Crystal record: LiFeZr2F11 (C2/m)

The starting structure is that of NaMnZr2F11 (C2/m), with Mn replaced by Fe, and Na replaced by Li.

Method
VASP relaxed the atoms and the lattice in PBE+U, with PBE PAW potentials (Li_sv, F, Fe_pv, Zr_sv), a 520 eV cutoff, Gaussian smearing of 0.05 eV, U = 5.3 eV on Fe d and 5×5×3 k-points along the computed cell's own vectors. r2SCAN was run once at that geometry, with no U, from the same starting spins. The spins are collinear and spin–orbit coupling is left out, so no moment has an orbital part. An atom's moment is the part within a sphere round it, so the atoms' moments needn't add up to the cell's. In a test, such moments on V to Ni lay typically 0.2 to 0.4 μB from measured ordered moments.

Computing times, on virtual CPUs of a shared server
Method | k-points | Work | Runs | Total CPU time
PBE+U (VASP) | 5×5×3 | 1 cell of 15 atoms, relaxed | 7 | 5 h
r2SCAN (VASP) | 5×5×3 | 1 cell of 15 atoms, fixed geometry | 1 | 47 min
A total includes any relaxation, mostly from another method's geometry, and further runs for band edges, spin states, other properties or references, whose cells and meshes can differ.

The PBE+U formation energy is against the pure elements, each relaxed by the same method but with no U on Fe. It includes the fitted corrections of Wang et al. (2021) that the Materials Project uses: −0.462 eV for each F and −2.256 eV for each Fe. In a test on known compounds, such values lay typically 0.05 eV per atom from measured enthalpies, and over 0.18 in one case of ten. It doesn't show whether the crystal is stable against other compounds.

Structure
The crystal is monoclinic, C2/m (No. 12), with a = 8.952 Å, b = 6.743 Å, c = 7.924 Å, β = 116.9°. These and the sites are of the conventional cell, and the computed one has 15 atoms.

Element | Site | Position | Spin moment in PBE+U (μB) | Spin moment in r2SCAN (μB)
Li | 2a | 0, 0, 0 | 0.00 | 0.00
F | 8j | 0.0008, 0.2068, 0.7015 | 0.01 | 0.02
F | 2d | 0, 1/2, 1/2 | 0.00 | 0.00
F | 4g | 0, 0.3259, 0 | 0.00 | 0.00
F | 4i | 0.2551, 0, 0.6429 | 0.02 | 0.03
F | 4i | 0.2408, 0, 0.1011 | 0.00 | 0.00
Fe | 2c | 0, 0, 1/2 | 3.80 | 3.72
Zr | 4i | 0.4897, 0, 0.2268 | 0.01 | 0.01

Results
Property | Method and value
Net spin moment of the 15-atom cell | PBE+U gives 4.00 μB, r2SCAN gives 4.00 μB
Formation energy | PBE+U gives −3.707 eV/atom
Volume | PBE+U gives 14.22 Å³ per atom

In PBE+U the state given has parallel spins, and a gap at the computed k-points. Its spins started with sizes of 5 μB on Fe. The crystal was relaxed from a start with parallel spins. No other order was tried, so the true one is left open. The relaxation kept the symmetry of the atoms and their starting spins. Any distortions of under 0.02 Å were then averaged out.